Er3V2C6 (P63/m)

The starting structure is that of Tb3Mn2C6 (P63/m), with Tb replaced by Er, and Mn replaced by V.

Method
VASP relaxed the atoms and the lattice in PBE, with PBE PAW potentials (C, V_pv, Er_3), a 520 eV cutoff, Gaussian smearing of 0.1 eV and 4×4×6 k-points along the computed cell's own vectors. The spins are collinear and spin–orbit coupling is left out, so no moment has an orbital part. An atom's moment is the part within a sphere round it, so the atoms' moments needn't add up to the cell's.

Computing times, on virtual CPUs of a shared Intel Xeon server
Method | k-points | Work | Runs | Total CPU time
PBE (VASP) | 4×4×6 | 1 cell of 22 atoms, relaxed | 4 | 1.7 h
A total includes any relaxation, mostly from another method's geometry, and further runs for band edges, spin states, other properties or references, whose cells and meshes can differ.

The 4f electrons of Er are frozen in the core, as in Er³⁺, so no computed moment includes theirs. By Hund's rules the free ion has 9 μB, from spin and orbit together, and a crystal's field can lower that. The PBE formation energy is against the pure elements, each relaxed by the same method, and has no fitted corrections. In a test on known compounds, such values lay typically 0.05 eV per atom from measured enthalpies, and over 0.18 in one case of ten. It doesn't show whether the crystal is stable against other compounds.

Results
Net spin moment of the 22-atom cell, without the 4f electrons of Er: PBE gives 0.00 μB
Formation energy: PBE gives −0.364 eV/atom
Volume: PBE gives 13.27 Å³ per atom

In PBE the state given has no atom with a moment of 0.1 μB or more, and no gap or one of under 0.1 eV. Its spins started with sizes of 2.5 μB on V. The crystal was first relaxed from a start with parallel spins, and two other patterns of signs were then tried at that geometry. Both ended with much the same moments as the first. An order that wasn't tried may lie lower. The relaxation kept the symmetry of the atoms and their starting spins. Any distortions of under 0.02 Å were then averaged out.

Structure
The crystal is hexagonal (P63/m). Its 22-atom cell in POSCAR format:
Er3V2C6
1.0
8.3028 0 0
-4.1514 7.1905 0
0 0 4.8918
C V Er
12 4 6
Direct
0.7736 0.807 0.25
0.9666 0.7736 0.75
0.807 0.0334 0.75
0.193 0.9666 0.25
0.0334 0.2264 0.25
0.2264 0.193 0.75
0.581 0.713 0.25
0.8679 0.581 0.75
0.713 0.1321 0.75
0.287 0.8679 0.25
0.419 0.287 0.75
0.1321 0.419 0.25
0 0 0
0 0 0.5
0.3333 0.6667 0.25
0.6667 0.3333 0.75
0.6881 0.0571 0.25
0.631 0.6881 0.75
0.0571 0.369 0.75
0.9429 0.631 0.25
0.369 0.3119 0.25
0.3119 0.9429 0.75

Spin moments in μB, without the 4f electrons of Er, in the same order of atoms:
PBE: 0.00 0.00 0.00 0.00 0.00 0.00 0.00 0.00 0.00 0.00 0.00 0.00 0.00 0.00 0.00 0.00 0.00 0.00 0.00 0.00 0.00 0.00